Relaxed structures: K4TaNb3N8

In K4TaNb3N8, every K atom was replaced by Na, Rb or Cs. Each began in the structure of K4TaNb3N8, and the atoms and the lattice relaxed within its symmetry.

K4TaNb3N8 (P-4), relaxed in r2SCAN (VASP):
{"group": "P-4", "cell": {"a": 5.838, "c": 8.604}, "sites": [["K", "1a", 0, 0, 0], ["K", "1d", 0.5, 0.5, 0.5], ["K", "2g", 0, 0.5, 0.2515], ["N", "4h", 0.1162, 0.7498, 0.6248], ["N", "4h", 0.2502, 0.3837, 0.8746], ["Nb", "1b", 0, 0, 0.5], ["Nb", "2g", 0, 0.5, 0.7498], ["Ta", "1c", 0.5, 0.5, 0]]}

K4TaNb3N8 (P-4), relaxed in PBEsol (VASP):
{"group": "P-4", "cell": {"a": 5.795, "c": 8.612}, "sites": [["K", "1a", 0, 0, 0], ["K", "1d", 0.5, 0.5, 0.5], ["K", "2g", 0, 0.5, 0.2516], ["N", "4h", 0.1186, 0.7498, 0.6247], ["N", "4h", 0.25, 0.3811, 0.8744], ["Nb", "1b", 0, 0, 0.5], ["Nb", "2g", 0, 0.5, 0.7496], ["Ta", "1c", 0.5, 0.5, 0]]}

Na4TaNb3N8 (P-4), relaxed in PBEsol (VASP):
{"group": "P-4", "cell": {"a": 5.32, "c": 8.761}, "sites": [["N", "4h", 0.1651, 0.7499, 0.6248], ["N", "4h", 0.2498, 0.3344, 0.8746], ["Na", "1a", 0, 0, 0], ["Na", "1d", 0.5, 0.5, 0.5], ["Na", "2g", 0, 0.5, 0.2508], ["Nb", "1b", 0, 0, 0.5], ["Nb", "2g", 0, 0.5, 0.7497], ["Ta", "1c", 0.5, 0.5, 0]]}

Rb4TaNb3N8 (P-4), relaxed in PBEsol (VASP):
{"group": "P-4", "cell": {"a": 5.963, "c": 8.659}, "sites": [["N", "4h", 0.0966, 0.7498, 0.6247], ["N", "4h", 0.25, 0.4032, 0.8744], ["Nb", "1b", 0, 0, 0.5], ["Nb", "2g", 0, 0.5, 0.7496], ["Rb", "1a", 0, 0, 0], ["Rb", "1d", 0.5, 0.5, 0.5], ["Rb", "2g", 0, 0.5, 0.2515], ["Ta", "1c", 0.5, 0.5, 0]]}

Cs4TaNb3N8 (P-4), relaxed in PBEsol (VASP):
{"group": "P-4", "cell": {"a": 6.147, "c": 8.765}, "sites": [["Cs", "1a", 0, 0, 0], ["Cs", "1d", 0.5, 0.5, 0.5], ["Cs", "2g", 0, 0.5, 0.251], ["N", "4h", 0.0644, 0.7499, 0.6247], ["N", "4h", 0.2499, 0.4355, 0.8745], ["Nb", "1b", 0, 0, 0.5], ["Nb", "2g", 0, 0.5, 0.7497], ["Ta", "1c", 0.5, 0.5, 0]]}

Rb4TaNb3N8 (P-4), held on the lattice of K4TaNb3N8, relaxed in r2SCAN (VASP):
{"group": "P-4", "cell": {"a": 5.838, "c": 8.605}, "sites": [["N", "4h", 0.1084, 0.7498, 0.6248], ["N", "4h", 0.2501, 0.3914, 0.8745], ["Nb", "1b", 0, 0, 0.5], ["Nb", "2g", 0, 0.5, 0.7498], ["Rb", "1a", 0, 0, 0], ["Rb", "1d", 0.5, 0.5, 0.5], ["Rb", "2g", 0, 0.5, 0.2514], ["Ta", "1c", 0.5, 0.5, 0]]}

Rb4TaNb3N8 (P-4), held on the lattice of K4TaNb3N8, relaxed in PBEsol (VASP):
{"group": "P-4", "cell": {"a": 5.795, "c": 8.612}, "sites": [["N", "4h", 0.1116, 0.7498, 0.6247], ["N", "4h", 0.2499, 0.388, 0.8744], ["Nb", "1b", 0, 0, 0.5], ["Nb", "2g", 0, 0.5, 0.7496], ["Rb", "1a", 0, 0, 0], ["Rb", "1d", 0.5, 0.5, 0.5], ["Rb", "2g", 0, 0.5, 0.2515], ["Ta", "1c", 0.5, 0.5, 0]]}
